Rh8Ga (I4/mmm)

Rh8Ga was built from Co8Ga (I4/mmm) by replacing Co by Mn, then replacing Mn by Rh.

We optimised the atoms and lattice with plane-wave r2SCAN in VASP, keeping the symmetry. For comparison we relaxed it with the machine-learned potential PET-OMat-S.

Computing times, on virtual CPUs of a shared Intel Xeon server
Method | k-points | One run
r2SCAN (VASP) | 9×9×9 | not given
r2SCAN (GPAW) | 9×9×9 | 9 min on 8 CPUs
PET-OMat-S | n/a | under 1 s on 1 CPU
One run is the wall time to compute the 9-atom cell from scratch, at fixed geometry with those k-points, plus any analysis of its bands, orbitals and charges, which differs between methods.

The density of states is a broadened average over interpolated bands, and can be 20% or more from the value at the Fermi level itself.

The crystal is tetragonal (I4/mmm). Its primitive cell in JSON:
{"lattice_angstrom": [[-4.0373, 4.0373, 1.9099], [4.0373, -4.0373, 1.9099], [4.0373, 4.0373, -1.9099]], "species": ["Rh", "Rh", "Rh", "Rh", "Rh", "Rh", "Rh", "Rh", "Ga"], "fractional": [[0.3319, 0.3319, 0.6637], [0.6681, 0.6681, 0.3363], [0.3319, 0.6681, 0.0], [0.6681, 0.3319, 0.0], [0.0, 0.333, 0.333], [0.0, 0.667, 0.667], [0.333, 0.0, 0.333], [0.667, 0.0, 0.667], [0.0, 0.0, 0.0]]}

Property | r2SCAN | PET-OMat-S
Formation energy (eV/atom) | −0.101 | −0.100
Volume per atom (Å³) | 13.84 | 14.12
Bulk modulus (GPa) | n/a | 225
Density of states at E_F (states/eV per atom) | 1.50 | n/a

It has no band gap in r2SCAN, and the states at the Fermi level are mainly Rh d.

At 0 K, PET-OMat-S finds no imaginary vibration in a supercell of 72 atoms.